Relaxed structures: LaGaAl3

One point defect at a time was put into LaGaAl3: Al vacancy (5-fold site); Al vacancy (4-fold site); La-on-Al antisite (4-fold site). The perfect cell has 45 atoms. Its lattice was held, and the atoms relaxed.

LaGaAl3 (I4mm), relaxed in r2SCAN:
{"group": "I4mm", "cell": {"a": 4.319, "c": 11.104}, "sites": [["Al", "2a", 0, 0, 0.6157], ["Al", "4b", 0, 0.5, 0.2522], ["Ga", "2a", 0, 0, 0.387], ["La", "2a", 0, 0, 0.9996]]}

LaGaAl3 (I4mm), relaxed in PBEsol:
{"group": "I4mm", "cell": {"a": 4.259, "c": 11.167}, "sites": [["Al", "2a", 0, 0, 0.6137], ["Al", "4b", 0, 0.5, 0.2524], ["Ga", "2a", 0, 0, 0.3886], ["La", "2a", 0, 0, 0.9996]]}

A neutral Al vacancy (5-fold site) in LaGaAl3 (I4mm), 45-atom cell, relaxed in r2SCAN:
{"group": "I4mm", "cell": {"a": 12.956, "c": 11.104}, "sites": [["Al", "4b", 0, 0.5, 0.252], ["Al", "8c", 0.1665, 0.1665, 0.1157], ["Al", "8d", 0, 0.1551, 0.744], ["Al", "8d", 0, 0.1637, 0.2544], ["Al", "8d", 0, 0.3299, 0.6177], ["Al", "16e", 0.167, 0.3325, 0.2532], ["Ga", "2a", 0, 0, 0.4038], ["Ga", "8c", 0.1647, 0.1647, 0.8857], ["Ga", "8d", 0, 0.3334, 0.3877], ["La", "2a", 0, 0, 0.0019], ["La", "8c", 0.167, 0.167, 0.4981], ["La", "8d", 0, 0.3323, 0.9997]]}

A neutral Al vacancy (5-fold site) in LaGaAl3 (I4mm), 45-atom cell, relaxed in PBEsol:
{"group": "I4mm", "cell": {"a": 12.777, "c": 11.167}, "sites": [["Al", "4b", 0, 0.5, 0.2519], ["Al", "8c", 0.1655, 0.1655, 0.1143], ["Al", "8d", 0, 0.1549, 0.7408], ["Al", "8d", 0, 0.1619, 0.2575], ["Al", "8d", 0, 0.3307, 0.6148], ["Al", "16e", 0.1672, 0.3328, 0.253], ["Ga", "2a", 0, 0, 0.417], ["Ga", "8c", 0.1638, 0.1638, 0.8867], ["Ga", "8d", 0, 0.3336, 0.3888], ["La", "2a", 0, 0, 0.9998], ["La", "8c", 0.1683, 0.1683, 0.4981], ["La", "8d", 0, 0.3324, 0.9995]]}

A neutral Al vacancy (4-fold site) in LaGaAl3 (I4mm), 45-atom cell, relaxed in r2SCAN:
{"group": "Imm2", "cell": {"a": 12.956, "b": 12.956, "c": 11.104}, "sites": [["Al", "2a", 0, 0, 0.4181], ["Al", "2b", 0, 0.5, 0.2842], ["Al", "4c", 0.1377, 0, 0.7976], ["Al", "4c", 0.1696, 0.5, 0.9226], ["Al", "4c", 0.1742, 0.5, 0.4126], ["Al", "4d", 0, 0.1664, 0.2772], ["Al", "4d", 0, 0.3315, 0.417], ["Al", "4d", 0, 0.3325, 0.9215], ["Al", "8e", 0.1658, 0.1646, 0.4188], ["Al", "8e", 0.1667, 0.336, 0.7818], ["Al", "8e", 0.1668, 0.171, 0.9191], ["Ga", "2b", 0, 0.5, 0.0553], ["Ga", "4c", 0.164, 0, 0.5631], ["Ga", "4d", 0, 0.156, 0.0462], ["Ga", "8e", 0.1667, 0.3348, 0.5515], ["La", "2b", 0, 0.5, 0.6644], ["La", "4c", 0.167, 0, 0.1637], ["La", "4d", 0, 0.1726, 0.662], ["La", "8e", 0.1689, 0.3344, 0.167]]}

A neutral Al vacancy (4-fold site) in LaGaAl3 (I4mm), 45-atom cell, relaxed in PBEsol:
{"group": "Imm2", "cell": {"a": 12.777, "b": 12.777, "c": 11.167}, "sites": [["Al", "2a", 0, 0, 0.4192], ["Al", "2b", 0, 0.5, 0.2827], ["Al", "4c", 0.1222, 0, 0.8063], ["Al", "4c", 0.1713, 0.5, 0.9251], ["Al", "4c", 0.1775, 0.5, 0.4094], ["Al", "4d", 0, 0.1655, 0.2723], ["Al", "4d", 0, 0.3306, 0.4158], ["Al", "4d", 0, 0.3323, 0.9215], ["Al", "8e", 0.1646, 0.1627, 0.4194], ["Al", "8e", 0.1671, 0.3375, 0.7794], ["Al", "8e", 0.1688, 0.173, 0.9182], ["Ga", "2b", 0, 0.5, 0.0571], ["Ga", "4c", 0.1627, 0, 0.5716], ["Ga", "4d", 0, 0.1498, 0.0421], ["Ga", "8e", 0.1662, 0.3353, 0.5521], ["La", "2b", 0, 0.5, 0.6629], ["La", "4c", 0.1676, 0, 0.1633], ["La", "4d", 0, 0.1746, 0.6606], ["La", "8e", 0.1692, 0.3339, 0.1667]]}

A neutral La-on-Al antisite (4-fold site) in LaGaAl3 (I4mm), 45-atom cell, relaxed in r2SCAN:
{"group": "Imm2", "cell": {"a": 12.956, "b": 12.956, "c": 11.104}, "sites": [["Al", "2a", 0, 0, 0.4178], ["Al", "2b", 0, 0.5, 0.2844], ["Al", "4c", 0.1627, 0.5, 0.9157], ["Al", "4c", 0.1684, 0.5, 0.4185], ["Al", "4c", 0.1734, 0, 0.771], ["Al", "4d", 0, 0.1685, 0.287], ["Al", "4d", 0, 0.335, 0.4224], ["Al", "4d", 0, 0.3378, 0.9178], ["Al", "8e", 0.1656, 0.3326, 0.7806], ["Al", "8e", 0.1694, 0.1708, 0.4186], ["Al", "8e", 0.1703, 0.1692, 0.9185], ["Ga", "2b", 0, 0.5, 0.0563], ["Ga", "4c", 0.1688, 0, 0.5455], ["Ga", "4d", 0, 0.1856, 0.0636], ["Ga", "8e", 0.1667, 0.3349, 0.5546], ["La", "2a", 0, 0, 0.9313], ["La", "2b", 0, 0.5, 0.665], ["La", "4c", 0.1688, 0, 0.1737], ["La", "4d", 0, 0.1667, 0.6597], ["La", "8e", 0.1658, 0.3349, 0.1665]]}

A neutral La-on-Al antisite (4-fold site) in LaGaAl3 (I4mm), 45-atom cell, relaxed in PBEsol:
{"group": "Imm2", "cell": {"a": 12.777, "b": 12.777, "c": 11.167}, "sites": [["Al", "2a", 0, 0, 0.4182], ["Al", "2b", 0, 0.5, 0.2822], ["Al", "4c", 0.1633, 0.5, 0.9158], ["Al", "4c", 0.1684, 0.5, 0.4189], ["Al", "4c", 0.1733, 0, 0.77], ["Al", "4d", 0, 0.1688, 0.2855], ["Al", "4d", 0, 0.3353, 0.4231], ["Al", "4d", 0, 0.337, 0.9175], ["Al", "8e", 0.1658, 0.3328, 0.7786], ["Al", "8e", 0.1696, 0.1706, 0.419], ["Al", "8e", 0.1697, 0.1696, 0.9186], ["Ga", "2b", 0, 0.5, 0.0574], ["Ga", "4c", 0.1685, 0, 0.5478], ["Ga", "4d", 0, 0.1847, 0.0651], ["Ga", "8e", 0.167, 0.3349, 0.5561], ["La", "2a", 0, 0, 0.93], ["La", "2b", 0, 0.5, 0.6654], ["La", "4c", 0.1677, 0, 0.1722], ["La", "4d", 0, 0.167, 0.6603], ["La", "8e", 0.1662, 0.3347, 0.1664]]}
